Relaxed structures: Nb4SSe7

Biaxial strain was applied to Nb4SSe7 in the (0001) plane. Positive strain is tensile. The atoms and the rest of the lattice relaxed, so that the only stress is the imposed one.

Nb4SSe7 (P3m1), relaxed in PBE+D3(BJ) (GPAW):
{"group": "P3m1", "cell": {"a": 3.403, "c": 24.343}, "sites": [["Nb", "1a", 0, 0, 0.2461], ["Nb", "1a", 0, 0, 0.7558], ["Nb", "1a", 0, 0, 0.9944], ["Nb", "1b", "1/3", "2/3", 0.5008], ["S", "1b", "1/3", "2/3", 0.933], ["Se", "1a", 0, 0, 0.4316], ["Se", "1a", 0, 0, 0.5702], ["Se", "1b", "1/3", "2/3", 0.0644], ["Se", "1c", "2/3", "1/3", 0.1773], ["Se", "1c", "2/3", "1/3", 0.3157], ["Se", "1c", "2/3", "1/3", 0.6862], ["Se", "1c", "2/3", "1/3", 0.8246]]}

Nb4SSe7 (P3m1), -1% biaxial strain in the (0001) plane, relaxed in PBE+D3(BJ) (GPAW):
{"group": "P3m1", "cell": {"a": 3.369, "c": 24.438}, "sites": [["Nb", "1a", 0, 0, 0.2461], ["Nb", "1a", 0, 0, 0.7558], ["Nb", "1a", 0, 0, 0.9944], ["Nb", "1b", "1/3", "2/3", 0.5008], ["S", "1b", "1/3", "2/3", 0.9326], ["Se", "1a", 0, 0, 0.4314], ["Se", "1a", 0, 0, 0.5704], ["Se", "1b", "1/3", "2/3", 0.0645], ["Se", "1c", "2/3", "1/3", 0.1771], ["Se", "1c", "2/3", "1/3", 0.3159], ["Se", "1c", "2/3", "1/3", 0.686], ["Se", "1c", "2/3", "1/3", 0.8249]]}

Nb4SSe7 (P3m1), -2% biaxial strain in the (0001) plane, relaxed in PBE+D3(BJ) (GPAW):
{"group": "P3m1", "cell": {"a": 3.335, "c": 24.535}, "sites": [["Nb", "1a", 0, 0, 0.2461], ["Nb", "1a", 0, 0, 0.7558], ["Nb", "1a", 0, 0, 0.9943], ["Nb", "1b", "1/3", "2/3", 0.5008], ["S", "1b", "1/3", "2/3", 0.9322], ["Se", "1a", 0, 0, 0.4311], ["Se", "1a", 0, 0, 0.5707], ["Se", "1b", "1/3", "2/3", 0.0647], ["Se", "1c", "2/3", "1/3", 0.1769], ["Se", "1c", "2/3", "1/3", 0.3162], ["Se", "1c", "2/3", "1/3", 0.6858], ["Se", "1c", "2/3", "1/3", 0.8253]]}

Nb4SSe7 (P3m1), -3% biaxial strain in the (0001) plane, relaxed in PBE+D3(BJ) (GPAW):
{"group": "P3m1", "cell": {"a": 3.301, "c": 24.623}, "sites": [["Nb", "1a", 0, 0, 0.2462], ["Nb", "1a", 0, 0, 0.7557], ["Nb", "1a", 0, 0, 0.9942], ["Nb", "1b", "1/3", "2/3", 0.501], ["S", "1b", "1/3", "2/3", 0.9318], ["Se", "1a", 0, 0, 0.431], ["Se", "1a", 0, 0, 0.5711], ["Se", "1b", "1/3", "2/3", 0.0648], ["Se", "1c", "2/3", "1/3", 0.1767], ["Se", "1c", "2/3", "1/3", 0.3166], ["Se", "1c", "2/3", "1/3", 0.6854], ["Se", "1c", "2/3", "1/3", 0.8255]]}

Nb4SSe7 (P3m1), -3% biaxial strain in the (0001) plane, other dimensions held, relaxed in PBE+D3(BJ) (GPAW):
{"group": "P3m1", "cell": {"a": 3.301, "c": 24.342}, "sites": [["Nb", "1a", 0, 0, 0.2461], ["Nb", "1a", 0, 0, 0.7558], ["Nb", "1a", 0, 0, 0.9944], ["Nb", "1b", "1/3", "2/3", 0.5009], ["S", "1b", "1/3", "2/3", 0.9313], ["Se", "1a", 0, 0, 0.4302], ["Se", "1a", 0, 0, 0.5717], ["Se", "1b", "1/3", "2/3", 0.0656], ["Se", "1c", "2/3", "1/3", 0.1759], ["Se", "1c", "2/3", "1/3", 0.3171], ["Se", "1c", "2/3", "1/3", 0.6848], ["Se", "1c", "2/3", "1/3", 0.8262]]}
